Relaxed structures: MgCd3Zn4O8

One point defect at a time was put into MgCd3Zn4O8: Zn vacancy (site 1 of 2); Mg-on-Zn antisite (site 2 of 2); Cd vacancy. The perfect cell has 32 atoms. Its lattice was held, and the atoms relaxed.

MgCd3Zn4O8 (P3m1), relaxed in PBEsol (VASP):
{"group": "P3m1", "cell": {"a": 6.719, "c": 5.485}, "sites": [["Cd", "3d", 0.17, 0.3401, 0.0073], ["Mg", "1a", 0, 0, 0.5053], ["O", "1a", 0, 0, 0.8573], ["O", "1c", "2/3", "1/3", 0.3644], ["O", "3d", 0.1671, 0.3343, 0.4081], ["O", "3d", 0.513, 0.026, 0.8554], ["Zn", "1c", "2/3", "1/3", 0.9993], ["Zn", "3d", 0.503, 0.006, 0.4978]]}

A neutral Zn vacancy (site 1 of 2) in MgCd3Zn4O8 (P3m1), 32-atom cell, spin-polarized, relaxed in PBEsol (VASP):
31
Lattice="6.7187 0 0 -3.3594 5.8186 0 0 0 10.9701" pbc="T T T"
Cd 0 1.998 0.048
Cd -1.62 4.895 0.081
Cd 1.62 4.895 0.081
O 3.359 2.077 1.887
O -1.897 4.66 2.176
O 1.897 4.66 2.176
O 0 1.917 2.253
Zn 1.742 2.814 2.711
Zn 4.976 2.814 2.711
Mg 3.359 5.814 2.801
O 1.818 2.789 4.688
O 4.901 2.789 4.688
O 3.359 5.813 4.733
O 3.359 0.136 4.95
Zn 3.359 1.928 5.504
Cd 0 1.972 5.539
Cd -1.65 4.783 5.488
Cd 1.65 4.783 5.488
O 3.359 1.997 7.512
O 0 1.971 7.726
O -1.678 4.87 7.714
O 1.678 4.87 7.714
Zn 3.359 0.059 8.163
Zn 1.701 2.934 8.223
Zn 5.018 2.934 8.223
Mg 0 0.019 8.255
O 3.359 0.202 10.142
O 0 0.019 10.187
O 1.792 2.887 10.174
O 4.927 2.887 10.174
Zn 3.359 1.996 10.932

A neutral Mg-on-Zn antisite (site 2 of 2) in MgCd3Zn4O8 (P3m1), 32-atom cell, relaxed in PBEsol (VASP):
{"group": "P3m1", "cell": {"a": 6.719, "c": 10.97}, "sites": [["Cd", "3d", 0.17, 0.34, 0.0035], ["Cd", "3d", 0.1704, 0.3408, 0.5033], ["Mg", "1a", 0, 0, 0.2525], ["Mg", "1a", 0, 0, 0.7524], ["Mg", "1c", "2/3", "1/3", 0.4977], ["O", "1a", 0, 0, 0.4286], ["O", "1a", 0, 0, 0.9285], ["O", "1c", "2/3", "1/3", 0.1831], ["O", "1c", "2/3", "1/3", 0.681], ["O", "3d", 0.1671, 0.3341, 0.2039], ["O", "3d", 0.1672, 0.3344, 0.704], ["O", "3d", 0.5131, 0.0262, 0.428], ["O", "3d", 0.5132, 0.0264, 0.9279], ["Zn", "1c", "2/3", "1/3", 0.0005], ["Zn", "3d", 0.5024, 0.0048, 0.2494], ["Zn", "3d", 0.5037, 0.0073, 0.7491]]}

A neutral Cd vacancy in MgCd3Zn4O8 (P3m1), 32-atom cell, spin-polarized, relaxed in PBEsol (VASP):
31
Lattice="6.7187 0 0 -3.3594 5.8186 0 0 0 10.9701" pbc="T T T"
Cd -0.043 1.982 0.014
Zn 3.321 1.961 0.008
Cd 1.621 4.864 0.014
O 3.356 1.941 2.005
O -0.002 1.954 2.22
O 1.666 4.843 2.22
O -1.658 4.836 2.411
Zn 3.337 0.013 2.694
Zn 1.697 2.899 2.718
Zn 5.016 2.922 2.694
Mg -3.351 5.814 2.705
O 6.698 0.012 4.668
O 3.385 0.161 4.69
O 1.801 2.839 4.697
O 4.912 2.807 4.69
Cd -1.652 4.833 5.446
Zn 3.354 1.943 5.472
Cd -0.002 1.966 5.544
Cd 1.656 4.837 5.544
O 3.361 1.939 7.471
O 0.013 1.924 7.744
O -1.645 4.829 7.666
O 1.699 4.845 7.744
Zn 3.35 0.022 8.235
Zn 1.72 2.886 8.22
Zn 5.015 2.906 8.235
Mg -3.304 5.787 8.32
O 3.394 0.224 10.158
O 4.862 2.767 10.158
O 1.778 2.852 10.191
O -3.322 5.797 10.266
